Relaxed structures: Rb6PAs

One point defect at a time was put into Rb6PAs: Rb vacancy (next to 1 As, 3 P and 7 Rb); Rb vacancy (next to 3 As, 1 P and 7 Rb). The perfect cell has 24 atoms. Its lattice was held, and the atoms relaxed.

A neutral Rb vacancy (next to 1 As, 3 P and 7 Rb) in Rb6PAs (P-6m2), 24-atom cell, relaxed in PBE (VASP):
{"group": "P31m", "cell": {"a": 10.591, "c": 10.768}, "sites": [["As", "1a", 0, 0, 0.0237], ["As", "2b", "1/3", "2/3", 0.9997], ["P", "3c", 0, 0.3485, 0.4905], ["Rb", "1a", 0, 0, 0.3747], ["Rb", "2b", "1/3", "2/3", 0.3322], ["Rb", "2b", "1/3", "2/3", 0.6745], ["Rb", "3c", 0, 0.2798, 0.803], ["Rb", "3c", 0, 0.3222, 0.1692], ["Rb", "3c", 0, 0.6525, 0.0038], ["Rb", "3c", 0, 0.6751, 0.5067]]}

A neutral Rb vacancy (next to 3 As, 1 P and 7 Rb) in Rb6PAs (P-6m2), 24-atom cell, relaxed in PBE (VASP):
{"group": "P31m", "cell": {"a": 10.591, "c": 10.768}, "sites": [["As", "3c", 0, 0.6543, 0.9897], ["P", "1a", 0, 0, 0.5206], ["P", "2b", "1/3", "2/3", 0.5042], ["Rb", "1a", 0, 0, 0.8642], ["Rb", "2b", "1/3", "2/3", 0.1853], ["Rb", "2b", "1/3", "2/3", 0.8285], ["Rb", "3c", 0, 0.3253, 0.0064], ["Rb", "3c", 0, 0.3552, 0.5052], ["Rb", "3c", 0, 0.682, 0.661], ["Rb", "3c", 0, 0.7338, 0.3059]]}
